Relaxed structures: Ba2ZrTiO6

A uniaxial stress strained Ba2ZrTiO6 along [110]. Positive strain is tensile. The atoms and the rest of the lattice relaxed, so that the only stress is the imposed one.

Ba2ZrTiO6 (P4/mmm), -1.5% uniaxial strain along [110], relaxed in PBEsol (Quantum ESPRESSO):
{"group": "Cmmm", "cell": {"a": 5.711, "b": 5.823, "c": 8.156}, "sites": [["Ba", "4k", 0, 0, 0.2396], ["O", "4e", 0.25, 0.25, 0], ["O", "4f", 0.25, 0.25, 0.5], ["O", "4l", 0, 0.5, 0.2383], ["Ti", "2b", 0, 0.5, 0], ["Zr", "2c", 0, 0.5, 0.5]]}

Ba2ZrTiO6 (P4/mmm), -0.75% uniaxial strain along [110], relaxed in PBEsol (Quantum ESPRESSO):
{"group": "Cmmm", "cell": {"a": 5.754, "b": 5.81, "c": 8.143}, "sites": [["Ba", "4k", 0, 0, 0.2395], ["O", "4e", 0.25, 0.25, 0], ["O", "4f", 0.25, 0.25, 0.5], ["O", "4l", 0, 0.5, 0.2383], ["Ti", "2b", 0, 0.5, 0], ["Zr", "2c", 0, 0.5, 0.5]]}

Ba2ZrTiO6 (P4/mmm), +0.75% uniaxial strain along [110], relaxed in PBEsol (Quantum ESPRESSO):
{"group": "Cmmm", "cell": {"a": 5.786, "b": 5.841, "c": 8.117}, "sites": [["Ba", "4k", 0, 0, 0.2395], ["O", "4e", 0.25, 0.25, 0], ["O", "4f", 0.25, 0.25, 0.5], ["O", "4l", 0, 0.5, 0.2383], ["Ti", "2b", 0, 0.5, 0], ["Zr", "2c", 0, 0.5, 0.5]]}

Ba2ZrTiO6 (P4/mmm), +1.5% uniaxial strain along [110], relaxed in PBEsol (Quantum ESPRESSO):
{"group": "Cmmm", "cell": {"a": 5.775, "b": 5.885, "c": 8.104}, "sites": [["Ba", "4k", 0, 0, 0.2394], ["O", "4e", 0.25, 0.25, 0], ["O", "4f", 0.25, 0.25, 0.5], ["O", "4l", 0, 0.5, 0.2383], ["Ti", "2b", 0, 0.5, 0], ["Zr", "2c", 0, 0.5, 0.5]]}

Ba2ZrTiO6 (P4/mmm), +1.5% uniaxial strain along [110], other dimensions held, relaxed in PBEsol (Quantum ESPRESSO):
{"group": "Cmmm", "cell": {"a": 5.798, "b": 5.885, "c": 8.13}, "sites": [["Ba", "4k", 0, 0, 0.2393], ["O", "4e", 0.25, 0.25, 0], ["O", "4f", 0.25, 0.25, 0.5], ["O", "4l", 0, 0.5, 0.2382], ["Ti", "2b", 0, 0.5, 0], ["Zr", "2c", 0, 0.5, 0.5]]}
